Triclinic C6H2B2Cl2S4 from first principles

This crystal was built from C6H2B2Cl2O4 (P-1) by replacing O by S.

How was it computed?
We optimised the atoms and lattice with plane-wave r2SCAN+D3(BJ) in our DFT code, keeping the symmetry. We then ran the hybrid HSE06+D3(BJ) (VASP) on the result. For comparison we relaxed it with rVV10 (VASP).

Computing times, on virtual CPUs of a shared AMD EPYC server
Method | k-points | One run
r2SCAN+D3(BJ) (our DFT code) | 5×4×3 | 66 s on 1 CPU
r2SCAN+D3(BJ) (VASP) | 5×4×3 | not given
rVV10 (VASP) | 5×4×3 | not given
r2SCAN+D4 (our DFT code) | 5×4×3 | 35 s on 1 CPU
TASK (VASP) | 5×4×3 | not given
RS-DDH (VASP) | 3×2×2 | not given
HSE06+D3(BJ) (VASP) | 3×2×2 | not given
One run is the wall time to compute the 16-atom cell from scratch, at fixed geometry with those k-points, plus any analysis of its bands, orbitals and charges, which differs between methods. One run of RS-DDH (VASP) leaves out the run for its permittivity.

The formation energy's elemental references include diamond-cubic C and the S8 molecule.

Where are the atoms?
data_C6H2B2Cl2S4
_symmetry_space_group_name_H-M 'P-1'
_symmetry_Int_Tables_number 2
_cell_length_a 5.145
_cell_length_b 7.169
_cell_length_c 8.381
_cell_angle_alpha 103.81
_cell_angle_beta 103.89
_cell_angle_gamma 98.77
loop_
_atom_site_label
_atom_site_fract_x
_atom_site_fract_y
_atom_site_fract_z
H1 0.1745 0.8349 0.2086
B1 0.5711 0.3258 0.2455
C1 0.2332 0.5386 0.1379
C2 0.1334 0.3493 0.0203
C3 0.0993 0.6894 0.118
S1 0.3156 0.1692 0.0553
S2 0.529 0.5742 0.3068
Cl1 0.8334 0.2396 0.3614

What does the calculation predict?
Method | Band gap (eV) | Formation energy (eV/atom) | Volume per atom (Å³) | Harmonic-mean hole mass (m_e)
r2SCAN+D3(BJ) | 3.32 | −0.315 | 17.75 | 1.16
HSE06+D3(BJ) | 4.01 | n/a | n/a | n/a
rVV10 | 2.88 | −0.319 | 17.21 | n/a

In r2SCAN+D3(BJ) the gap is indirect; the valence edge is mainly S p and C p; the conduction edge is mainly C p. The hybrid RS-DDH in the program VASP disagrees on the band gap, giving 5.15 eV. The machine-learned potential MACE-MPA-0+D3(BJ) has no result, as it relaxes the crystal to another structure.